Relaxed structures: NiAl2

Biaxial strain was applied to NiAl2 in the (100) plane. Positive strain is tensile. Indices refer to the conventional cell of the ordered crystal (C2/m). On the cubic axes of the simpler crystal in which Al and Ni aren't told apart, (100) is of the type {111}. The atoms and the rest of the lattice relaxed, so that the only stress is the imposed one.

NiAl2 (C2/m), relaxed in LDA (VASP):
{"group": "C2/m", "cell": {"a": 13.216, "b": 2.782, "c": 4.412, "beta": 105.87}, "sites": [["Al", "2a", 0, 0, 0], ["Al", "2d", 0, 0.5, 0.5], ["Al", "4i", 0.1728, 0.5, 0.3008], ["Ni", "4i", 0.1581, 0, 0.8094]]}

NiAl2 (C2/m), -1.5% biaxial strain in the (100) plane, relaxed in r2SCAN (VASP):
{"group": "C2/m", "cell": {"a": 13.462, "b": 2.738, "c": 4.393, "beta": 105.63}, "sites": [["Al", "2a", 0, 0, 0], ["Al", "2d", 0, 0.5, 0.5], ["Al", "4i", 0.1722, 0.5, 0.3039], ["Ni", "4i", 0.1584, 0, 0.807]]}

NiAl2 (C2/m), -1.5% biaxial strain in the (100) plane, relaxed in PBEsol (GPAW):
{"group": "C2/m", "cell": {"a": 13.495, "b": 2.758, "c": 4.391, "beta": 105.51}, "sites": [["Al", "2a", 0, 0, 0], ["Al", "2d", 0, 0.5, 0.5], ["Al", "4i", 0.1724, 0.5, 0.3027], ["Ni", "4i", 0.1584, 0, 0.8067]]}

NiAl2 (C2/m), -1.5% biaxial strain in the (100) plane, relaxed in LDA (VASP):
{"group": "C2/m", "cell": {"a": 13.357, "b": 2.74, "c": 4.346, "beta": 105.41}, "sites": [["Al", "2a", 0, 0, 0], ["Al", "2d", 0, 0.5, 0.5], ["Al", "4i", 0.1727, 0.5, 0.3008], ["Ni", "4i", 0.1579, 0, 0.8052]]}

NiAl2 (C2/m), -0.75% biaxial strain in the (100) plane, relaxed in r2SCAN (VASP):
{"group": "C2/m", "cell": {"a": 13.395, "b": 2.758, "c": 4.426, "beta": 105.81}, "sites": [["Al", "2a", 0, 0, 0], ["Al", "2d", 0, 0.5, 0.5], ["Al", "4i", 0.1722, 0.5, 0.304], ["Ni", "4i", 0.1585, 0, 0.8086]]}

NiAl2 (C2/m), -0.75% biaxial strain in the (100) plane, relaxed in PBEsol (GPAW):
{"group": "C2/m", "cell": {"a": 13.415, "b": 2.779, "c": 4.424, "beta": 105.74}, "sites": [["Al", "2a", 0, 0, 0], ["Al", "2d", 0, 0.5, 0.5], ["Al", "4i", 0.1724, 0.5, 0.303], ["Ni", "4i", 0.1586, 0, 0.8088]]}

NiAl2 (C2/m), -0.75% biaxial strain in the (100) plane, relaxed in LDA (VASP):
{"group": "C2/m", "cell": {"a": 13.278, "b": 2.761, "c": 4.379, "beta": 105.64}, "sites": [["Al", "2a", 0, 0, 0], ["Al", "2d", 0, 0.5, 0.5], ["Al", "4i", 0.1728, 0.5, 0.3011], ["Ni", "4i", 0.1581, 0, 0.8076]]}

NiAl2 (C2/m), +0.75% biaxial strain in the (100) plane, relaxed in r2SCAN (VASP):
{"group": "C2/m", "cell": {"a": 13.3, "b": 2.8, "c": 4.493, "beta": 106.17}, "sites": [["Al", "2a", 0, 0, 0], ["Al", "2d", 0, 0.5, 0.5], ["Al", "4i", 0.1724, 0.5, 0.3031], ["Ni", "4i", 0.1585, 0, 0.811]]}

NiAl2 (C2/m), +0.75% biaxial strain in the (100) plane, relaxed in PBEsol (GPAW):
{"group": "C2/m", "cell": {"a": 13.304, "b": 2.821, "c": 4.491, "beta": 106.17}, "sites": [["Al", "2a", 0, 0, 0], ["Al", "2d", 0, 0.5, 0.5], ["Al", "4i", 0.1726, 0.5, 0.3021], ["Ni", "4i", 0.1586, 0, 0.8119]]}

NiAl2 (C2/m), +0.75% biaxial strain in the (100) plane, relaxed in LDA (VASP):
{"group": "C2/m", "cell": {"a": 13.167, "b": 2.803, "c": 4.445, "beta": 106.09}, "sites": [["Al", "2a", 0, 0, 0], ["Al", "2d", 0, 0.5, 0.5], ["Al", "4i", 0.173, 0.5, 0.3], ["Ni", "4i", 0.1581, 0, 0.811]]}

NiAl2 (C2/m), +1.5% biaxial strain in the (100) plane, relaxed in r2SCAN (VASP):
{"group": "C2/m", "cell": {"a": 13.261, "b": 2.821, "c": 4.527, "beta": 106.37}, "sites": [["Al", "2a", 0, 0, 0], ["Al", "2d", 0, 0.5, 0.5], ["Al", "4i", 0.1725, 0.5, 0.3024], ["Ni", "4i", 0.1584, 0, 0.8122]]}

NiAl2 (C2/m), +1.5% biaxial strain in the (100) plane, relaxed in PBEsol (GPAW):
{"group": "C2/m", "cell": {"a": 13.262, "b": 2.842, "c": 4.525, "beta": 106.41}, "sites": [["Al", "2a", 0, 0, 0], ["Al", "2d", 0, 0.5, 0.5], ["Al", "4i", 0.1728, 0.5, 0.3012], ["Ni", "4i", 0.1585, 0, 0.8132]]}

NiAl2 (C2/m), +1.5% biaxial strain in the (100) plane, relaxed in LDA (VASP):
{"group": "C2/m", "cell": {"a": 13.125, "b": 2.824, "c": 4.478, "beta": 106.34}, "sites": [["Al", "2a", 0, 0, 0], ["Al", "2d", 0, 0.5, 0.5], ["Al", "4i", 0.1731, 0.5, 0.299], ["Ni", "4i", 0.158, 0, 0.8126]]}

NiAl2 (C2/m), +1.5% biaxial strain in the (100) plane, other dimensions held, relaxed in r2SCAN (VASP):
{"group": "C2/m", "cell": {"a": 13.358, "b": 2.821, "c": 4.527, "beta": 106.21}, "sites": [["Al", "2a", 0, 0, 0], ["Al", "2d", 0, 0.5, 0.5], ["Al", "4i", 0.1726, 0.5, 0.3023], ["Ni", "4i", 0.1581, 0, 0.8111]]}

NiAl2 (C2/m), +1.5% biaxial strain in the (100) plane, other dimensions held, relaxed in PBEsol (GPAW):
{"group": "C2/m", "cell": {"a": 13.368, "b": 2.842, "c": 4.525, "beta": 106.18}, "sites": [["Al", "2a", 0, 0, 0], ["Al", "2d", 0, 0.5, 0.5], ["Al", "4i", 0.1729, 0.5, 0.301], ["Ni", "4i", 0.1582, 0, 0.8119]]}

NiAl2 (C2/m), +1.5% biaxial strain in the (100) plane, other dimensions held, relaxed in LDA (VASP):
{"group": "C2/m", "cell": {"a": 13.229, "b": 2.824, "c": 4.478, "beta": 106.1}, "sites": [["Al", "2a", 0, 0, 0], ["Al", "2d", 0, 0.5, 0.5], ["Al", "4i", 0.1732, 0.5, 0.2987], ["Ni", "4i", 0.1576, 0, 0.8109]]}
